Crystal record: TiPtSe3Te (P3m1)

This crystal was modelled from HfPtSe3Te (P3m1; itself made from PtSe2 by substitution) by replacing Hf by Ti.

Method
We optimised the atoms and lattice with plane-wave r2SCAN+D3(BJ) in our DFT code, keeping the symmetry. For comparison we relaxed it with the hybrid HSE06+D3(BJ) (our DFT code) and rVV10 (our DFT code).

Computing times, on virtual CPUs of a shared AMD EPYC server
Method | k-points | One run
r2SCAN+D3(BJ) (our DFT code) | 10×10×3 | 54 s on 1 CPU
rVV10 (our DFT code) | 10×10×3 | 35 s on 1 CPU
HSE06+D3(BJ) (our DFT code) | 8×8×3 | 49 s on 4 CPUs
PBEsol+DMFT (w2dynamics) | 10×10×4 | not given
One run is the wall time to compute the 6-atom cell from scratch, at fixed geometry with those k-points, plus any analysis of its bands, orbitals and charges, which differs between methods. DMFT's k-points and times are for primitive cells, which can have fewer atoms, and one run covers its bands and all the iterations of its loop.

HSE06+D3(BJ) (our DFT code): In tests on layered crystals, this functional made a layer's own lattice about 1% too small, and put the layers about 3% too close. HSE06+D3(BJ) tends to make a metal's bands too wide and its moments too large, so a GGA is often nearer to measurement. The density of states is a broadened average over interpolated bands, and can be 20% or more from the value at the Fermi level itself.

Properties
Property | r2SCAN+D3(BJ) | HSE06+D3(BJ) | rVV10
Formation energy (eV/atom) | −0.818 | −0.814 | −0.665
Volume per atom (Å³) | 22.96 | 21.31 | 23.83
Bulk modulus (GPa) | n/a | 55 | 44
Density of states at E_F (states/eV per atom) | 0.37 | 0.25 | 0.50
Shear modulus (GPa) | n/a | 34 | 23

It has no band gap in r2SCAN+D3(BJ), and the states at the Fermi level are mainly Ti d and Se p. It has none in HSE06+D3(BJ) either. VdW-DF2 in the program VASP disagrees on the volume per atom, giving 26.43 Å³. Dynamical mean-field theory (PBEsol+DMFT in w2dynamics; U = 3.7 eV and J = 0.57 eV on Ti d; a static U of 3 eV on Se p and 2 eV on Te p) describes the paramagnet at 600 K. Such results depend on U and J, and some true Mott insulators stay metals. The paramagnet is a Fermi liquid. It has a mass enhancement of 1.1 and no large unscreened d moment.

Stability
At 0 K, r2SCAN+D3(BJ) finds no imaginary vibration at the zone centre.

Structure
{"space_group": "P3m1 (No. 156)", "abc_angstrom": [3.727, 3.727, 11.453], "angles": [90, 90, 120], "sites": [["Se", "1c", 0.6667, 0.3333, 0.3793], ["Se", "1c", 0.6667, 0.3333, 0.8729], ["Se", "1b", 0.3333, 0.6667, 0.6316], ["Te", "1b", 0.3333, 0.6667, 0.1197], ["Ti", "1a", 0, 0, 0.5061], ["Pt", "1a", 0, 0, 0.9902]]}